Computed properties of C14H14I2N2OZn (P-1)

C14H14I2N2OZn was derived from C14H14Cl2N2OZn (P-1) by replacing Cl by I. The last HSE06+D3 run on this cell left a force of 0.06 eV/Å, so it isn't at rest in the electronic state that this run found.

How was it computed?
The geometry is from HSE06+D3 (VASP, 520 eV cutoff) under symmetry constraints. Single-point runs followed with G0W0@PBEsol (VASP).

Computing times, on virtual CPUs of a shared AMD EPYC server
Method | k-points | One run
HSE06+D3 (VASP) | 2×2×2 | not given
r2SCAN+D3(BJ) (our DFT code) | 3×3×2 | 2.6 min on 2 CPUs
rMS-RPBEl (VASP) | 3×3×2 | not given
r2SCAN+D3(BJ)-ATM (our DFT code) | 3×3×2 | 87 s on 2 CPUs
DD-RSH-CAM (VASP) | 2×2×1 | not given
G0W0@PBEsol (VASP) | 1×1×1 | not given
evGW0@r2SCAN (VASP) | 1×1×1 | not given
One run is the wall time to compute the 68-atom cell from scratch, at fixed geometry with those k-points, plus any analysis of its bands, orbitals and charges, which differs between methods. One run of DD-RSH-CAM (VASP) leaves out the run for its permittivity. Semilocal runs correct the energies, forces and stresses of HSE06+D3 (VASP) for a coarse k-mesh, and a single run's time leaves them out.

The G0W0@PBEsol gap is rough, as its basis and k-mesh aren't fully converged. Spin-orbit coupling is left out of the properties listed below, though the crystal holds I. HSE06+D3 (VASP): In tests on layered crystals, this functional mostly had a layer's own lattice within 1%, but put the layers 2 to 3% too far apart. The HSE06+D3 k-mesh is coarse, which can put its gap about 0.05 eV off.

Where are the atoms?
The crystal is triclinic (P-1). Its primitive cell in POSCAR format:
C14H14I2N2OZn
1.0
8.5124 -0.2523 -0.0846
-0.7391 9.4744 0.3373
-0.7321 -0.5887 10.671
H C N O I Zn
28 28 4 2 4 2
Direct
0.8617 0.172 0.009
0.1383 0.828 0.991
0.8257 0.0356 0.2064
0.1743 0.9644 0.7936
0.7315 0.1532 0.3884
0.2685 0.8468 0.6116
0.8401 0.3921 0.8968
0.1599 0.6079 0.1032
0.5935 0.4378 0.5595
0.4065 0.5622 0.4405
0.7455 0.3252 0.5475
0.2545 0.6748 0.4525
0.5472 0.2697 0.484
0.4528 0.7303 0.516
0.8512 0.506 0.7451
0.1488 0.494 0.2549
0.8328 0.6585 0.5651
0.1672 0.3415 0.4349
0.6697 0.9785 0.7913
0.3303 0.0215 0.2087
0.6886 0.8273 0.974
0.3114 0.1727 0.026
0.7112 0.8614 0.4661
0.2888 0.1386 0.5339
0.8506 0.9881 0.5456
0.1494 0.0119 0.4544
0.6473 0.9943 0.5628
0.3527 0.0057 0.4372
0.7908 0.3591 0.0908
0.2092 0.6409 0.9092
0.8223 0.2197 0.0918
0.1777 0.7803 0.9082
0.8011 0.145 0.2009
0.1989 0.855 0.7991
0.7491 0.2102 0.3034
0.2509 0.7898 0.6966
0.7203 0.3521 0.2949
0.2797 0.6479 0.7051
0.8039 0.4438 0.9792
0.1961 0.5562 0.0208
0.6379 0.3593 0.5009
0.3621 0.6407 0.4991
0.7711 0.656 0.874
0.2289 0.344 0.126
0.8117 0.6096 0.7574
0.1883 0.3904 0.2426
0.8012 0.6959 0.655
0.1988 0.3041 0.345
0.7498 0.8299 0.6646
0.2502 0.1701 0.3354
0.7111 0.8755 0.7813
0.2889 0.1245 0.2187
0.722 0.7905 0.8846
0.278 0.2095 0.1154
0.738 0.9227 0.5534
0.262 0.0773 0.4466
0.742 0.4238 0.1912
0.258 0.5762 0.8088
0.772 0.5728 0.9814
0.228 0.4272 0.0186
0.6705 0.4276 0.3864
0.3295 0.5724 0.6136
0.4925 0.7615 0.1996
0.5075 0.2385 0.8004
0.9902 0.7701 0.2686
0.0098 0.2299 0.7314
0.7334 0.6363 0.1644
0.2666 0.3637 0.8356

What does the calculation predict?
Band gap (eV): HSE06+D3 gives 2.90, G0W0@PBEsol gives 3.87
Volume per atom (Å³): HSE06+D3 gives 12.64

In HSE06+D3 the gap is nearly direct; the valence edge is mainly I p; the conduction edge is mainly C p and N p. The self-consistent evGW0@r2SCAN in the program VASP gives a band gap of 4.36 eV. rVV10 in our DFT code disagrees on the band gap, giving 1.79 eV. Local-orbital LDA in the program SIESTA disagrees on the band gap, giving 1.87 eV.